Relaxed structures: In3Al3N2As4

One point defect at a time was put into In3Al3N2As4: Al vacancy (site 1 of 3); In vacancy (next to 3 N); In vacancy (next to 4 As). The perfect cell has 36 atoms. Its lattice was held, and the atoms relaxed.

In3Al3N2As4 (P3m1), relaxed in r2SCAN:
{"group": "P3m1", "cell": {"a": 3.896, "c": 19.174}, "sites": [["Al", "1a", 0, 0, 0.5981], ["Al", "1b", "1/3", "2/3", 0.9465], ["Al", "1c", "2/3", "1/3", 0.7728], ["As", "1a", 0, 0, 0.9922], ["As", "1b", "1/3", "2/3", 0.8191], ["As", "1c", "2/3", "1/3", 0.1903], ["As", "1c", "2/3", "1/3", 0.6457], ["In", "1a", 0, 0, 0.1284], ["In", "1b", "1/3", "2/3", 0.4703], ["In", "1c", "2/3", "1/3", 0.3284], ["N", "1a", 0, 0, 0.5006], ["N", "1b", "1/3", "2/3", 0.3576]]}

In3Al3N2As4 (P3m1), relaxed in PBEsol:
{"group": "P3m1", "cell": {"a": 3.882, "c": 19.189}, "sites": [["Al", "1a", 0, 0, 0.5975], ["Al", "1b", "1/3", "2/3", 0.7724], ["Al", "1c", "2/3", "1/3", 0.9464], ["As", "1a", 0, 0, 0.9929], ["As", "1b", "1/3", "2/3", 0.191], ["As", "1b", "1/3", "2/3", 0.6455], ["As", "1c", "2/3", "1/3", 0.8193], ["In", "1a", 0, 0, 0.1283], ["In", "1b", "1/3", "2/3", 0.3291], ["In", "1c", "2/3", "1/3", 0.4702], ["N", "1a", 0, 0, 0.4998], ["N", "1c", "2/3", "1/3", 0.3575]]}

A neutral Al vacancy (site 1 of 3) in In3Al3N2As4 (P3m1), 36-atom cell, relaxed in r2SCAN:
{"group": "P31m", "cell": {"a": 6.748, "c": 19.174}, "sites": [["Al", "2b", "1/3", "2/3", 0.9477], ["Al", "3c", 0, 0.3189, 0.7756], ["Al", "3c", 0, 0.667, 0.5986], ["As", "1a", 0, 0, 0.8325], ["As", "2b", "1/3", "2/3", 0.8196], ["As", "3c", 0, 0.3303, 0.1895], ["As", "3c", 0, 0.3332, 0.6471], ["As", "3c", 0, 0.7047, 0.9882], ["In", "1a", 0, 0, 0.4707], ["In", "2b", "1/3", "2/3", 0.4709], ["In", "3c", 0, 0.3339, 0.3281], ["In", "3c", 0, 0.6636, 0.1226], ["N", "1a", 0, 0, 0.3576], ["N", "2b", "1/3", "2/3", 0.3578], ["N", "3c", 0, 0.6666, 0.5009]]}

A neutral Al vacancy (site 1 of 3) in In3Al3N2As4 (P3m1), 36-atom cell, relaxed in PBEsol:
{"group": "P31m", "cell": {"a": 6.723, "c": 19.189}, "sites": [["Al", "2b", "1/3", "2/3", 0.9492], ["Al", "3c", 0, 0.3331, 0.5983], ["Al", "3c", 0, 0.6842, 0.7765], ["As", "1a", 0, 0, 0.838], ["As", "2b", "1/3", "2/3", 0.8206], ["As", "3c", 0, 0.2834, 0.9864], ["As", "3c", 0, 0.6671, 0.648], ["As", "3c", 0, 0.6697, 0.1891], ["In", "1a", 0, 0, 0.4704], ["In", "2b", "1/3", "2/3", 0.4706], ["In", "3c", 0, 0.3364, 0.1206], ["In", "3c", 0, 0.6659, 0.3279], ["N", "1a", 0, 0, 0.3573], ["N", "2b", "1/3", "2/3", 0.3576], ["N", "3c", 0, 0.3336, 0.5004]]}

A neutral In vacancy (next to 3 N) in In3Al3N2As4 (P3m1), 36-atom cell, relaxed in r2SCAN (doubtful: the result may have an error that comes from the set-up or the analysis):
{"group": "P31m", "cell": {"a": 6.748, "c": 19.174}, "sites": [["Al", "1a", 0, 0, 0.7749], ["Al", "2b", "1/3", "2/3", 0.772], ["Al", "3c", 0, 0.3296, 0.5958], ["Al", "3c", 0, 0.6658, 0.9469], ["As", "1a", 0, 0, 0.2114], ["As", "1a", 0, 0, 0.6487], ["As", "2b", "1/3", "2/3", 0.187], ["As", "2b", "1/3", "2/3", 0.6449], ["As", "3c", 0, 0.3317, 0.9927], ["As", "3c", 0, 0.6646, 0.8195], ["In", "2b", "1/3", "2/3", 0.3268], ["In", "3c", 0, 0.3082, 0.1289], ["In", "3c", 0, 0.6754, 0.4644], ["N", "3c", 0, 0.3222, 0.4998], ["N", "3c", 0, 0.5887, 0.36]]}

A neutral In vacancy (next to 3 N) in In3Al3N2As4 (P3m1), 36-atom cell, relaxed in PBEsol (doubtful: the result may have an error that comes from the set-up or the analysis):
{"group": "P31m", "cell": {"a": 6.723, "c": 19.189}, "sites": [["Al", "1a", 0, 0, 0.775], ["Al", "2b", "1/3", "2/3", 0.7716], ["Al", "3c", 0, 0.3343, 0.9475], ["Al", "3c", 0, 0.6705, 0.5947], ["As", "1a", 0, 0, 0.2145], ["As", "1a", 0, 0, 0.6487], ["As", "2b", "1/3", "2/3", 0.1874], ["As", "2b", "1/3", "2/3", 0.6446], ["As", "3c", 0, 0.3358, 0.8201], ["As", "3c", 0, 0.6685, 0.994], ["In", "2b", "1/3", "2/3", 0.3267], ["In", "3c", 0, 0.3256, 0.4638], ["In", "3c", 0, 0.6949, 0.1297], ["N", "3c", 0, 0.4074, 0.359], ["N", "3c", 0, 0.6767, 0.4985]]}

A neutral In vacancy (next to 4 As) in In3Al3N2As4 (P3m1), 36-atom cell, relaxed in r2SCAN:
{"group": "P31m", "cell": {"a": 6.748, "c": 19.174}, "sites": [["Al", "1a", 0, 0, 0.5962], ["Al", "2b", "1/3", "2/3", 0.5971], ["Al", "3c", 0, 0.3161, 0.9513], ["Al", "3c", 0, 0.6672, 0.7746], ["As", "1a", 0, 0, 0.0096], ["As", "2b", "1/3", "2/3", 0.9941], ["As", "3c", 0, 0.3335, 0.822], ["As", "3c", 0, 0.667, 0.6463], ["As", "3c", 0, 0.7434, 0.1847], ["In", "2b", "1/3", "2/3", 0.1323], ["In", "3c", 0, 0.3351, 0.4673], ["In", "3c", 0, 0.668, 0.3225], ["N", "1a", 0, 0, 0.4988], ["N", "2b", "1/3", "2/3", 0.4998], ["N", "3c", 0, 0.3373, 0.3549]]}

A neutral In vacancy (next to 4 As) in In3Al3N2As4 (P3m1), 36-atom cell, relaxed in PBEsol:
{"group": "P31m", "cell": {"a": 6.723, "c": 19.189}, "sites": [["Al", "1a", 0, 0, 0.5952], ["Al", "2b", "1/3", "2/3", 0.5961], ["Al", "3c", 0, 0.3329, 0.7747], ["Al", "3c", 0, 0.6866, 0.9525], ["As", "1a", 0, 0, 0.0145], ["As", "2b", "1/3", "2/3", 0.9951], ["As", "3c", 0, 0.2488, 0.1842], ["As", "3c", 0, 0.333, 0.6464], ["As", "3c", 0, 0.6669, 0.8232], ["In", "2b", "1/3", "2/3", 0.1332], ["In", "3c", 0, 0.3315, 0.3217], ["In", "3c", 0, 0.6646, 0.4662], ["N", "1a", 0, 0, 0.4975], ["N", "2b", "1/3", "2/3", 0.4986], ["N", "3c", 0, 0.6622, 0.354]]}
